Relaxed structures: RuCoAl

In RuCoAl, every Co atom was replaced by Ni, Rh or Pt. Each began in the structure of RuCoAl, and the atoms and the lattice relaxed within its symmetry.

RuRhAl (Cmcm), held on the lattice of RuCoAl, relaxed in PBEsol (VASP):
{"group": "Cmcm", "cell": {"a": 4.176, "b": 8.473, "c": 4.241}, "sites": [["Al", "4c", 0, 0.4076, 0.25], ["Rh", "4c", 0, 0.0694, 0.25], ["Ru", "4c", 0, 0.2536, 0.75]]}
